Crystal record: CaLa3Te4 (P63/mmc)

The starting structure is a calculated one from the Alexandria database (agm006020140).

r2SCAN: meta-GGA DFT (our DFT code), gave the structure
PBEsol: plane-wave DFT (our DFT code), relaxed for itself
PET-OMAD-S: machine-learned potential, relaxed for itself
HSE06: hybrid DFT (our DFT code), relaxed for itself

Computing times, on virtual CPUs of a shared AMD EPYC server
Method | k-points | One run
r2SCAN (our DFT code) | 8×8×1 | 55 s on 2 CPUs
r2SCAN (VASP) | 8×8×1 | not given
PBEsol (our DFT code) | 8×8×1 | 39 s on 1 CPU
HSE06 (our DFT code) | 8×8×1 | 57 s on 8 CPUs
HSE03 (our DFT code) | 8×8×1 | 64 s on 8 CPUs
PET-OMAD-S | n/a | under 1 s on 1 CPU
One run is the wall time to compute the 16-atom cell from scratch, at fixed geometry with those k-points, plus any analysis of its bands, orbitals and charges, which differs between methods.

HSE06 tends to make a metal's bands too wide and its moments too large, so a GGA is often nearer to measurement. The density of states is a broadened average over interpolated bands, and can be 20% or more from the value at the Fermi level itself. The k-mesh alone can make changes of about 3% in the density of states, so its trend here is hardly resolved.

Hexagonal, P63/mmc (No. 194), with a = 4.526 Å, c = 30.726 Å
Ca 2c (1/3, 2/3, 1/4)
Te 4e (0, 0, 0.1874), 4f (1/3, 2/3, 0.0621)
La 2a (0, 0, 0), 4f (2/3, 1/3, 0.1230)

Formation energy (eV/atom): r2SCAN gives −1.808, PBEsol gives −1.573, PET-OMAD-S gives −1.429, HSE06 gives −1.771
Bulk modulus (GPa): PBEsol gives 54, PET-OMAD-S gives 48, HSE06 gives 52
Density of states within 0.4 eV of E_F (states/eV per atom): r2SCAN gives 0.57, PBEsol gives 0.58, HSE06 gives 0.44
Shear modulus (GPa): PBEsol gives 20, PET-OMAD-S gives 15, HSE06 gives 20

LDA in the program GPAW has no result, as it didn't converge within the allowed steps.

At 0 K, PBEsol finds no imaginary vibration at the zone centre.